Relaxed structures: Sc3VO6

In Sc3VO6, one V atom in 4 (site 2 of 2) was replaced by Ti or Hf. All runs used one cell of 40 atoms, in which the atoms and the lattice relaxed.

Sc3VO6 (R-3), spin-polarized, relaxed in r2SCAN+rVV10:
{"group": "R-3", "cell": {"a": 8.797, "c": 10.194}, "sites": [["O", "18f", 0.024, 0.2094, 0.3998], ["O", "18f", 0.0271, 0.1875, 0.8774], ["Sc", "18f", 0.0431, 0.268, 0.2039], ["V", "3a", 0, 0, 0], ["V", "3b", 0, 0, 0.5]]}

Ti substituting for V (site 2 of 2) in Sc3VO6 (R-3), 1 in 4, spin-polarized, relaxed in r2SCAN:
{"group": "R-3", "cell": {"a": 8.825, "c": 20.483}, "sites": [["O", "18f", 0.0223, 0.2012, 0.05], ["O", "18f", 0.0257, 0.1869, 0.3141], ["O", "18f", 0.0265, 0.2192, 0.5503], ["O", "18f", 0.0284, 0.1886, 0.8089], ["Sc", "18f", 0.0409, 0.2669, 0.6469], ["Sc", "18f", 0.0436, 0.267, 0.1495], ["Ti", "3a", 0, 0, 0], ["V", "3b", 0, 0, 0.5], ["V", "6c", 0, 0, 0.2518]]}

Ti substituting for V (site 2 of 2) in Sc3VO6 (R-3), 1 in 4, spin-polarized, relaxed in PBEsol:
{"group": "R-3", "cell": {"a": 8.787, "c": 20.28}, "sites": [["O", "18f", 0.0239, 0.2036, 0.0501], ["O", "18f", 0.0261, 0.2132, 0.5501], ["O", "18f", 0.0264, 0.1879, 0.3126], ["O", "18f", 0.0279, 0.1888, 0.8098], ["Sc", "18f", 0.0414, 0.2661, 0.648], ["Sc", "18f", 0.0436, 0.2676, 0.1498], ["Ti", "3a", 0, 0, 0], ["V", "3b", 0, 0, 0.5], ["V", "6c", 0, 0, 0.2509]]}

Ti substituting for V (site 2 of 2) in Sc3VO6 (R-3), 1 in 4, spin-polarized, relaxed in r2SCAN+rVV10:
{"group": "R-3", "cell": {"a": 8.808, "c": 20.414}, "sites": [["O", "18f", 0.0218, 0.2013, 0.0501], ["O", "18f", 0.0259, 0.1869, 0.3139], ["O", "18f", 0.0262, 0.2193, 0.5503], ["O", "18f", 0.0285, 0.1887, 0.8088], ["Sc", "18f", 0.041, 0.267, 0.6471], ["Sc", "18f", 0.0438, 0.2672, 0.1496], ["Ti", "3a", 0, 0, 0], ["V", "3b", 0, 0, 0.5], ["V", "6c", 0, 0, 0.2518]]}

Hf substituting for V (site 2 of 2) in Sc3VO6 (R-3), 1 in 4, spin-polarized, relaxed in r2SCAN:
{"group": "R-3", "cell": {"a": 8.89, "c": 20.485}, "sites": [["Hf", "3a", 0, 0, 0], ["O", "18f", 0.0239, 0.2125, 0.0507], ["O", "18f", 0.0247, 0.2135, 0.5504], ["O", "18f", 0.0267, 0.1875, 0.3123], ["O", "18f", 0.0274, 0.1878, 0.8119], ["Sc", "18f", 0.0376, 0.2604, 0.6475], ["Sc", "18f", 0.0431, 0.2692, 0.1501], ["V", "3b", 0, 0, 0.5], ["V", "6c", 0, 0, 0.2495]]}

Hf substituting for V (site 2 of 2) in Sc3VO6 (R-3), 1 in 4, spin-polarized, relaxed in PBEsol:
{"group": "R-3", "cell": {"a": 8.852, "c": 20.284}, "sites": [["Hf", "3a", 0, 0, 0], ["O", "18f", 0.0249, 0.2139, 0.0507], ["O", "18f", 0.0251, 0.2114, 0.5502], ["O", "18f", 0.0271, 0.1881, 0.3112], ["O", "18f", 0.0274, 0.1878, 0.8119], ["Sc", "18f", 0.0381, 0.2599, 0.6482], ["Sc", "18f", 0.0434, 0.2698, 0.1507], ["V", "3b", 0, 0, 0.5], ["V", "6c", 0, 0, 0.249]]}

Hf substituting for V (site 2 of 2) in Sc3VO6 (R-3), 1 in 4, spin-polarized, relaxed in r2SCAN+rVV10:
{"group": "R-3", "cell": {"a": 8.871, "c": 20.41}, "sites": [["Hf", "3a", 0, 0, 0], ["O", "18f", 0.0233, 0.2124, 0.0507], ["O", "18f", 0.0248, 0.2148, 0.5504], ["O", "18f", 0.0267, 0.1874, 0.3122], ["O", "18f", 0.0276, 0.1878, 0.8115], ["Sc", "18f", 0.0378, 0.2607, 0.6475], ["Sc", "18f", 0.0434, 0.2694, 0.1502], ["V", "3b", 0, 0, 0.5], ["V", "6c", 0, 0, 0.2496]]}
